InGaTe5 (Cmc21)

This crystal was modelled from In2Te5 (Cc) by replacing 50% of the In by Ga in an ordered pattern.

Method
r2SCAN+D3(BJ): meta-GGA DFT (our DFT code), gave the structure
HSE06+D3(BJ): hybrid DFT (VASP), at the r2SCAN+D3(BJ) geometry
rVV10: plane-wave DFT (our DFT code), relaxed for itself

Computing times, on virtual CPUs of a shared AMD EPYC server
Method | k-points | One run
r2SCAN+D3(BJ) (our DFT code) | 6×6×2 | 95 s on 2 CPUs
r2SCAN+D3(BJ) (VASP) | 6×6×2 | not given
rVV10 (our DFT code) | 6×6×2 | 86 s on 2 CPUs
SCAN (VASP) | 6×6×2 | not given
mTASK (VASP) | 6×6×2 | not given
revPBE0 (VASP) | 3×3×1 | not given
HSE06+D3(BJ) (VASP) | 3×3×1 | not given
One run is the wall time to compute the 14-atom cell from scratch, at fixed geometry with those k-points, plus any analysis of its bands, orbitals and charges, which differs between methods.

Spin-orbit coupling is left out of the properties listed below, though the crystal holds Te.

Properties
Property | r2SCAN+D3(BJ) | HSE06+D3(BJ) | rVV10
Band gap (eV) | 0.98 | 1.25 | 0.50
Formation energy (eV/atom) | −0.288 | n/a | −0.191
Volume per atom (Å³) | 34.07 | n/a | 34.91
Bulk modulus (GPa) | n/a | n/a | 21

In r2SCAN+D3(BJ) the gap is indirect; the valence edge is mainly Te p; the conduction edge is mainly Te p. revPBE0 typically makes a semiconductor's gap 0.6 eV too wide. The hybrid revPBE0 in the program VASP disagrees on the band gap, giving 1.98 eV.

Stability
At 0 K, r2SCAN+D3(BJ) finds no imaginary vibration at the zone centre. Its r2SCAN+D3(BJ) energy of mixing from In2Te5 and Ga2Te5 in the Cc structure is +8 meV/atom.

Structure
{"space_group": "Cmc21 (No. 36)", "abc_angstrom": [4.241, 16.462, 13.662], "angles": [90, 90, 90], "sites": [["In", "4a", 0, 0.5013, 0.0028], ["Ga", "4a", 0, 0.1129, 0.3404], ["Te", "4a", 0, 0.5191, 0.2938], ["Te", "4a", 0, 0.1973, 0.9146], ["Te", "4a", 0, 0.6581, 0.0675], ["Te", "4a", 0, 0.2583, 0.268], ["Te", "4a", 0, 0.1083, 0.5381]]}